Relaxed structures: TiMnCu4Ga2

In TiMnCu4Ga2, one Ti atom in 4 was replaced by Ta or W. All runs used one cell of 32 atoms, in which the atoms and the lattice relaxed.

TiMnCu4Ga2 (P4/mmm), spin-polarized, relaxed in PBEsol:
{"group": "P4/mmm", "cell": {"a": 4.221, "c": 5.762}, "sites": [["Cu", "4i", 0, 0.5, 0.2537], ["Ga", "1b", 0, 0, 0.5], ["Ga", "1c", 0.5, 0.5, 0], ["Mn", "1d", 0.5, 0.5, 0.5], ["Ti", "1a", 0, 0, 0]]}

Ta substituting for Ti in TiMnCu4Ga2 (P4/mmm), 1 in 4, spin-polarized, relaxed in PBEsol:
{"group": "I4/mmm", "cell": {"a": 8.423, "c": 11.644}, "sites": [["Cu", "16n", 0, 0.2501, 0.3735], ["Cu", "16n", 0, 0.2527, 0.1287], ["Ga", "4d", 0, 0.5, 0.25], ["Ga", "4e", 0, 0, 0.2507], ["Ga", "8h", 0.2499, 0.2499, 0], ["Mn", "8f", 0.25, 0.25, 0.25], ["Ta", "2a", 0, 0, 0], ["Ti", "2b", 0, 0, 0.5], ["Ti", "4c", 0, 0.5, 0]]}

Ta substituting for Ti in TiMnCu4Ga2 (P4/mmm), 1 in 4, spin-polarized, relaxed in r2SCAN:
{"group": "I4/mmm", "cell": {"a": 8.455, "c": 11.825}, "sites": [["Cu", "16n", 0, 0.25, 0.3746], ["Cu", "16n", 0, 0.2525, 0.1273], ["Ga", "4d", 0, 0.5, 0.25], ["Ga", "4e", 0, 0, 0.2507], ["Ga", "8h", 0.25, 0.25, 0], ["Mn", "8f", 0.25, 0.25, 0.25], ["Ta", "2a", 0, 0, 0], ["Ti", "2b", 0, 0, 0.5], ["Ti", "4c", 0, 0.5, 0]]}

W substituting for Ti in TiMnCu4Ga2 (P4/mmm), 1 in 4, spin-polarized, relaxed in PBEsol:
{"group": "I4/mmm", "cell": {"a": 8.392, "c": 11.668}, "sites": [["Cu", "16n", 0, 0.2502, 0.3734], ["Cu", "16n", 0, 0.2516, 0.1281], ["Ga", "4d", 0, 0.5, 0.25], ["Ga", "4e", 0, 0, 0.2501], ["Ga", "8h", 0.2491, 0.2491, 0], ["Mn", "8f", 0.25, 0.25, 0.25], ["Ti", "2b", 0, 0, 0.5], ["Ti", "4c", 0, 0.5, 0], ["W", "2a", 0, 0, 0]]}

W substituting for Ti in TiMnCu4Ga2 (P4/mmm), 1 in 4, spin-polarized, relaxed in r2SCAN:
{"group": "I4/mmm", "cell": {"a": 8.379, "c": 11.976}, "sites": [["Cu", "16n", 0, 0.2504, 0.374], ["Cu", "16n", 0, 0.2506, 0.1271], ["Ga", "4d", 0, 0.5, 0.25], ["Ga", "4e", 0, 0, 0.2511], ["Ga", "8h", 0.2493, 0.2493, 0], ["Mn", "8f", 0.25, 0.25, 0.25], ["Ti", "2b", 0, 0, 0.5], ["Ti", "4c", 0, 0.5, 0], ["W", "2a", 0, 0, 0]]}
